Crystal record: YLuTaNbO8 (P2)

YLuTaNbO8 was derived from Lu2TaNbO8 (P2; itself made from LuTaO4 by substitution) by replacing 50% of the Lu by Y in an ordered pattern.

The geometry is from r2SCAN (VASP, 520 eV cutoff) under symmetry constraints. Single-point runs followed with the hybrid HSE06@PBE (GPAW). Values from PBE (VASP) follow a separate relaxation.

Computing times, on virtual CPUs of a shared server
Method | k-points | One run
r2SCAN (VASP) | 5×5×5 | not given
r2SCAN (GPAW) | 5×5×5 | 11 min on 8 CPUs
PBE (VASP) | 5×5×5 | not given
LAK (VASP) | 5×5×5 | not given
HSE06@PBE (GPAW) | 3×3×3 | 5.1 min on 4 CPUs
One run is the wall time to compute the 12-atom cell from scratch, at fixed geometry with those k-points, plus any analysis of its bands, orbitals and charges, which differs between methods.

The HSE06@PBE k-mesh misses a band edge, which was reached by a step of 0.13 eV along the r2SCAN bands.

Property | r2SCAN | HSE06@PBE | PBE
Band gap (eV) | 4.01 | 5.61 | 3.57
Formation energy (eV/atom) | −3.537 | n/a | −3.216
Volume per atom (Å³) | 12.07 | n/a | 12.38
Harmonic-mean electron mass (m_e) | 3.856 | n/a | 3.612
Harmonic-mean hole mass (m_e) | 1.79 | n/a | 1.89

In r2SCAN the gap is indirect; the valence edge is mainly O p; the conduction edge is mainly Nb d.

At 0 K, the machine-learned potential MACE-MPA-0 finds no imaginary vibration in a supercell of 48 atoms.

The crystal is monoclinic (P2). Its primitive cell in POSCAR format:
YLuTaNbO8
1.0
5.0897 0 -0.0177
0 5.419 0
-0.5352 0 5.2537
O Nb Y Lu Ta
8 1 1 1 1
Direct
0.7319 0.44 0.7622
0.2681 0.44 0.2378
0.2614 0.5636 0.738
0.7386 0.5636 0.262
0.2515 0.9199 0.3421
0.7485 0.9199 0.6579
0.7503 0.0789 0.1513
0.2497 0.0789 0.8487
0.5 0.2972 0
0 0.2367 0.5
0 0.7631 0
0.5 0.6982 0.5